Relaxed structures: SrCa2Ga4

In SrCa2Ga4, every Sr atom was replaced by Na, Ba or Eu. Each began in the structure of SrCa2Ga4, and the atoms and the lattice relaxed within its symmetry.

SrCa2Ga4 (Immm), relaxed in r2SCAN-L (VASP):
{"group": "Immm", "cell": {"a": 4.236, "b": 4.584, "c": 18.565}, "sites": [["Ca", "4j", 0, 0.5, 0.3143], ["Ga", "4i", 0, 0, 0.4325], ["Ga", "4j", 0, 0.5, 0.1419], ["Sr", "2a", 0, 0, 0]]}

SrCa2Ga4 (Immm), relaxed in r2SCAN (GPAW):
{"group": "Immm", "cell": {"a": 4.26, "b": 4.626, "c": 18.669}, "sites": [["Ca", "4j", 0, 0.5, 0.3146], ["Ga", "4i", 0, 0, 0.4326], ["Ga", "4j", 0, 0.5, 0.141], ["Sr", "2a", 0, 0, 0]]}

SrCa2Ga4 (Immm), relaxed in vdW-DF2 (SIESTA):
{"group": "Immm", "cell": {"a": 4.433, "b": 4.669, "c": 19.159}, "sites": [["Ca", "4j", 0, 0.5, 0.3149], ["Ga", "4i", 0, 0, 0.4316], ["Ga", "4j", 0, 0.5, 0.147], ["Sr", "2a", 0, 0, 0]]}

BaCa2Ga4 (Immm), relaxed in r2SCAN (GPAW):
{"group": "Immm", "cell": {"a": 4.35, "b": 4.796, "c": 18.714}, "sites": [["Ba", "2a", 0, 0, 0], ["Ca", "4j", 0, 0.5, 0.3133], ["Ga", "4i", 0, 0, 0.4281], ["Ga", "4j", 0, 0.5, 0.1417]]}

BaCa2Ga4 (Immm), relaxed in vdW-DF2 (SIESTA):
{"group": "Immm", "cell": {"a": 4.528, "b": 4.83, "c": 19.364}, "sites": [["Ba", "2a", 0, 0, 0], ["Ca", "4j", 0, 0.5, 0.3135], ["Ga", "4i", 0, 0, 0.4261], ["Ga", "4j", 0, 0.5, 0.1487]]}

NaCa2Ga4 (Immm), held on the lattice of SrCa2Ga4, relaxed in PBEsol (VASP):
{"group": "Immm", "cell": {"a": 4.227, "b": 4.545, "c": 18.544}, "sites": [["Ca", "4j", 0, 0.5, 0.3155], ["Ga", "4i", 0, 0, 0.4339], ["Ga", "4j", 0, 0.5, 0.1403], ["Na", "2a", 0, 0, 0]]}
